Relaxed structures: Ti3InN

The amount of Ge in Ti3InN was varied, by putting it in place of one In atom in cells of 40 and 20 atoms. In each cell the atoms and the lattice relaxed.

Ti3InN (Pm-3m), relaxed in PBEsol (our DFT code):
{"group": "Pm-3m", "cell": {"a": 4.149}, "sites": [["In", "1a", 0, 0, 0], ["N", "1b", 0.5, 0.5, 0.5], ["Ti", "3c", 0, 0.5, 0.5]]}

Ti3InN (Pm-3m), relaxed in TM (VASP):
{"group": "Pm-3m", "cell": {"a": 4.174}, "sites": [["In", "1a", 0, 0, 0], ["N", "1b", 0.5, 0.5, 0.5], ["Ti", "3c", 0, 0.5, 0.5]]}

Ge substituting for In in Ti3InN (Pm-3m), 12.5% Ge, relaxed in PBEsol (our DFT code):
{"group": "Pm-3m", "cell": {"a": 8.275}, "sites": [["Ge", "1a", 0, 0, 0], ["In", "1b", 0.5, 0.5, 0.5], ["In", "3c", 0, 0.5, 0.5], ["In", "3d", 0, 0, 0.5], ["N", "8g", 0.252, 0.252, 0.252], ["Ti", "12i", 0, 0.2405, 0.2405], ["Ti", "12j", 0.2464, 0.2464, 0.5]]}

Ge substituting for In in Ti3InN (Pm-3m), 12.5% Ge, relaxed in r2SCAN (VASP):
{"group": "Pm-3m", "cell": {"a": 8.35}, "sites": [["Ge", "1a", 0, 0, 0], ["In", "1b", 0.5, 0.5, 0.5], ["In", "3c", 0, 0.5, 0.5], ["In", "3d", 0, 0, 0.5], ["N", "8g", 0.2529, 0.2529, 0.2529], ["Ti", "12i", 0, 0.2391, 0.2391], ["Ti", "12j", 0.2459, 0.2459, 0.5]]}

Ge substituting for In in Ti3InN (Pm-3m), 12.5% Ge, relaxed in TM (VASP):
{"group": "Pm-3m", "cell": {"a": 8.327}, "sites": [["Ge", "1a", 0, 0, 0], ["In", "1b", 0.5, 0.5, 0.5], ["In", "3c", 0, 0.5, 0.5], ["In", "3d", 0, 0, 0.5], ["N", "8g", 0.2521, 0.2521, 0.2521], ["Ti", "12i", 0, 0.2404, 0.2404], ["Ti", "12j", 0.246, 0.246, 0.5]]}

Ge substituting for In in Ti3InN (Pm-3m), 12.5% Ge, relaxed in LDA (CP2K):
{"group": "Pm-3m", "cell": {"a": 8.205}, "sites": [["Ge", "1a", 0, 0, 0], ["In", "1b", 0.5, 0.5, 0.5], ["In", "3c", 0, 0.5, 0.5], ["In", "3d", 0, 0, 0.5], ["N", "8g", 0.2521, 0.2521, 0.2521], ["Ti", "12i", 0, 0.2406, 0.2406], ["Ti", "12j", 0.2464, 0.2464, 0.5]]}

Ge substituting for In in Ti3InN (Pm-3m), 25% Ge, relaxed in PBEsol (our DFT code) (doubtful):
{"group": "I4/mmm", "cell": {"a": 8.191, "c": 8.385}, "sites": [["Ge", "2b", 0, 0, 0.5], ["In", "2a", 0, 0, 0], ["In", "4c", 0, 0.5, 0], ["N", "8f", 0.25, 0.25, 0.25], ["Ti", "8h", 0.225, 0.225, 0.5], ["Ti", "16n", 0, 0.2487, 0.2374]]}

Ge substituting for In in Ti3InN (Pm-3m), 25% Ge, relaxed in r2SCAN (VASP):
{"group": "I4/mmm", "cell": {"a": 8.254, "c": 8.487}, "sites": [["Ge", "2b", 0, 0, 0.5], ["In", "2a", 0, 0, 0], ["In", "4c", 0, 0.5, 0], ["N", "8f", 0.25, 0.25, 0.25], ["Ti", "8h", 0.2231, 0.2231, 0.5], ["Ti", "16n", 0, 0.2476, 0.2382]]}

Ge substituting for In in Ti3InN (Pm-3m), 25% Ge, relaxed in TM (VASP):
{"group": "I4/mmm", "cell": {"a": 8.241, "c": 8.441}, "sites": [["Ge", "2b", 0, 0, 0.5], ["In", "2a", 0, 0, 0], ["In", "4c", 0, 0.5, 0], ["N", "8f", 0.25, 0.25, 0.25], ["Ti", "8h", 0.2243, 0.2243, 0.5], ["Ti", "16n", 0, 0.248, 0.2378]]}

Ge substituting for In in Ti3InN (Pm-3m), 25% Ge, relaxed in HSE06 (our DFT code):
{"group": "I4/mmm", "cell": {"a": 8.204, "c": 8.431}, "sites": [["Ge", "2b", 0, 0, 0.5], ["In", "2a", 0, 0, 0], ["In", "4c", 0, 0.5, 0], ["N", "8f", 0.25, 0.25, 0.25], ["Ti", "8h", 0.222, 0.222, 0.5], ["Ti", "16n", 0, 0.2492, 0.2342]]}

Ge substituting for In in Ti3InN (Pm-3m), 25% Ge, relaxed in LDA (CP2K):
{"group": "I4/mmm", "cell": {"a": 8.129, "c": 8.303}, "sites": [["Ge", "2b", 0, 0, 0.5], ["In", "2a", 0, 0, 0], ["In", "4c", 0, 0.5, 0], ["N", "8f", 0.25, 0.25, 0.25], ["Ti", "8h", 0.2241, 0.2241, 0.5], ["Ti", "16n", 0, 0.249, 0.2362]]}
